Relaxed structures: TaNbO5

In TaNbO5, every Nb atom was replaced by V or Sb. Each began in the structure of TaNbO5, and the atoms and the lattice relaxed within its symmetry.

TaNbO5 (Cmmm), unstable to distortion according to a learned potential, relaxed in r2SCAN:
{"group": "Cmmm", "cell": {"a": 7.414, "b": 9.581, "c": 7.415}, "sites": [["Nb", "4j", 0, 0.3029, 0.5], ["O", "2a", 0, 0, 0], ["O", "2c", 0, 0.5, 0.5], ["O", "4e", 0.25, 0.25, 0], ["O", "4f", 0.25, 0.25, 0.5], ["O", "8n", 0, 0.2494, 0.2502], ["Ta", "4i", 0, 0.1967, 0]]}

TaNbO5 (Cmmm), unstable to distortion according to a learned potential, relaxed in PBEsol:
{"group": "Cmmm", "cell": {"a": 7.403, "b": 9.598, "c": 7.403}, "sites": [["Nb", "4j", 0, 0.3035, 0.5], ["O", "2a", 0, 0, 0], ["O", "2c", 0, 0.5, 0.5], ["O", "4e", 0.25, 0.25, 0], ["O", "4f", 0.25, 0.25, 0.5], ["O", "8n", 0, 0.2502, 0.2502], ["Ta", "4i", 0, 0.1963, 0]]}

TaNbO5 (Cmmm), unstable to distortion according to a learned potential, relaxed in r2SCAN+rVV10:
{"group": "Cmmm", "cell": {"a": 7.41, "b": 9.555, "c": 7.41}, "sites": [["Nb", "4j", 0, 0.3027, 0.5], ["O", "2a", 0, 0, 0], ["O", "2c", 0, 0.5, 0.5], ["O", "4e", 0.25, 0.25, 0], ["O", "4f", 0.25, 0.25, 0.5], ["O", "8n", 0, 0.2494, 0.2502], ["Ta", "4i", 0, 0.1969, 0]]}

TaVO5 (Cmmm), unstable to distortion according to a learned potential, relaxed in r2SCAN:
{"group": "Cmmm", "cell": {"a": 7.278, "b": 9.161, "c": 7.177}, "sites": [["O", "2a", 0, 0, 0], ["O", "2c", 0, 0.5, 0.5], ["O", "4e", 0.25, 0.25, 0], ["O", "4f", 0.25, 0.25, 0.5], ["O", "8n", 0, 0.2623, 0.2571], ["Ta", "4i", 0, 0.2022, 0], ["V", "4j", 0, 0.3055, 0.5]]}

TaVO5 (Cmmm), unstable to distortion according to a learned potential, relaxed in PBEsol:
{"group": "Cmmm", "cell": {"a": 7.273, "b": 9.181, "c": 7.171}, "sites": [["O", "2a", 0, 0, 0], ["O", "2c", 0, 0.5, 0.5], ["O", "4e", 0.25, 0.25, 0], ["O", "4f", 0.25, 0.25, 0.5], ["O", "8n", 0, 0.2626, 0.2568], ["Ta", "4i", 0, 0.2017, 0], ["V", "4j", 0, 0.3059, 0.5]]}

TaVO5 (Cmmm), unstable to distortion according to a learned potential, relaxed in r2SCAN+rVV10:
{"group": "Cmmm", "cell": {"a": 7.274, "b": 9.132, "c": 7.172}, "sites": [["O", "2a", 0, 0, 0], ["O", "2c", 0, 0.5, 0.5], ["O", "4e", 0.25, 0.25, 0], ["O", "4f", 0.25, 0.25, 0.5], ["O", "8n", 0, 0.263, 0.2569], ["Ta", "4i", 0, 0.2026, 0], ["V", "4j", 0, 0.3054, 0.5]]}

TaSbO5 (Cmmm), unstable to distortion according to a learned potential, relaxed in r2SCAN:
{"group": "Cmmm", "cell": {"a": 7.456, "b": 9.284, "c": 7.442}, "sites": [["O", "2a", 0, 0, 0], ["O", "2c", 0, 0.5, 0.5], ["O", "4e", 0.25, 0.25, 0], ["O", "4f", 0.25, 0.25, 0.5], ["O", "8n", 0, 0.2513, 0.2497], ["Sb", "4j", 0, 0.2963, 0.5], ["Ta", "4i", 0, 0.2018, 0]]}

TaSbO5 (Cmmm), unstable to distortion according to a learned potential, relaxed in PBEsol:
{"group": "Cmmm", "cell": {"a": 7.467, "b": 9.317, "c": 7.455}, "sites": [["O", "2a", 0, 0, 0], ["O", "2c", 0, 0.5, 0.5], ["O", "4e", 0.25, 0.25, 0], ["O", "4f", 0.25, 0.25, 0.5], ["O", "8n", 0, 0.2496, 0.2493], ["Sb", "4j", 0, 0.2962, 0.5], ["Ta", "4i", 0, 0.2012, 0]]}

TaSbO5 (Cmmm), unstable to distortion according to a learned potential, relaxed in r2SCAN+rVV10:
{"group": "Cmmm", "cell": {"a": 7.452, "b": 9.25, "c": 7.438}, "sites": [["O", "2a", 0, 0, 0], ["O", "2c", 0, 0.5, 0.5], ["O", "4e", 0.25, 0.25, 0], ["O", "4f", 0.25, 0.25, 0.5], ["O", "8n", 0, 0.2513, 0.2497], ["Sb", "4j", 0, 0.296, 0.5], ["Ta", "4i", 0, 0.2022, 0]]}

TaVO5 (Cmmm), held on the lattice of TaNbO5, relaxed in r2SCAN:
{"group": "Cmmm", "cell": {"a": 7.415, "b": 9.579, "c": 7.416}, "sites": [["O", "2a", 0, 0, 0], ["O", "2c", 0, 0.5, 0.5], ["O", "4e", 0.25, 0.25, 0], ["O", "4f", 0.25, 0.25, 0.5], ["O", "8n", 0, 0.2572, 0.2576], ["Ta", "4i", 0, 0.1994, 0], ["V", "4j", 0, 0.3057, 0.5]]}

TaVO5 (Cmmm), held on the lattice of TaNbO5, relaxed in PBEsol:
{"group": "Cmmm", "cell": {"a": 7.402, "b": 9.599, "c": 7.403}, "sites": [["O", "2a", 0, 0, 0], ["O", "2c", 0, 0.5, 0.5], ["O", "4e", 0.25, 0.25, 0], ["O", "4f", 0.25, 0.25, 0.5], ["O", "8n", 0, 0.2571, 0.2574], ["Ta", "4i", 0, 0.1988, 0], ["V", "4j", 0, 0.3061, 0.5]]}

TaVO5 (Cmmm), held on the lattice of TaNbO5, relaxed in r2SCAN+rVV10:
{"group": "Cmmm", "cell": {"a": 7.41, "b": 9.554, "c": 7.411}, "sites": [["O", "2a", 0, 0, 0], ["O", "2c", 0, 0.5, 0.5], ["O", "4e", 0.25, 0.25, 0], ["O", "4f", 0.25, 0.25, 0.5], ["O", "8n", 0, 0.2574, 0.2576], ["Ta", "4i", 0, 0.1996, 0], ["V", "4j", 0, 0.3057, 0.5]]}
